Crystal record: Ba2Cu2SSe2 (C2/m)

The starting structure is a calculated one from the Alexandria database (agm004545169).

Method
We optimised the atoms and lattice with plane-wave r2SCAN in our DFT code, keeping the symmetry. We then ran the hybrid HSE06 (our DFT code) on the result. For comparison we relaxed it with PBEsol (our DFT code) and the machine-learned potential PET-OMAD-S.

Computing times, on virtual CPUs of a shared AMD EPYC server
Method | k-points | One run
r2SCAN (our DFT code) | 6×6×4 | 52 s on 1 CPU
PBEsol (our DFT code) | 6×6×4 | 34 s on 1 CPU
MS2 (GPAW) | 6×6×4 | not given
HLE17 (VASP) | 6×6×4 | not given
HSE06 (our DFT code) | 4×4×2 | 68 s on 1 CPU
LC-ωPBE (our DFT code) | 4×4×2 | 93 s on 1 CPU
PET-OMAD-S | n/a | under 1 s on 1 CPU
One run is the wall time to compute the 7-atom cell from scratch, at fixed geometry with those k-points, plus any analysis of its bands, orbitals and charges, which differs between methods.

The formation energy's elemental references include the S8 molecule.

Structure
The crystal is monoclinic, C2/m (No. 12), with a = 12.307 Å, b = 4.184 Å, c = 7.777 Å, β = 121.2°. Its sites are S 2a (0, 0, 0); Cu 4i (0.2115, 0, 0.071); Se 4i (0.1840, 0, 0.723); Ba 4i (0.5529, 0, 0.312).

Properties
Band gap (eV): r2SCAN gives 1.28, HSE06 gives 2.00, PBEsol gives 0.91
Formation energy (eV/atom): r2SCAN gives −1.410, PBEsol gives −1.239, PET-OMAD-S gives −1.214
Volume per atom (Å³): r2SCAN gives 24.46, PBEsol gives 23.36, PET-OMAD-S gives 23.56
Bulk modulus (GPa): PBEsol gives 54, PET-OMAD-S gives 49
Shear modulus (GPa): PBEsol gives 26, PET-OMAD-S gives 24
Debye temperature from elasticity (K): PBEsol gives 242, PET-OMAD-S gives 233

In r2SCAN the gap is direct; the valence edge is mainly Se p and Cu d. LC-ωPBE typically makes a semiconductor's gap 4.5 eV too wide. The hybrid LC-ωPBE in our DFT code disagrees on the band gap, giving 6.55 eV.

Stability
At 0 K, r2SCAN finds no imaginary vibration at the zone centre.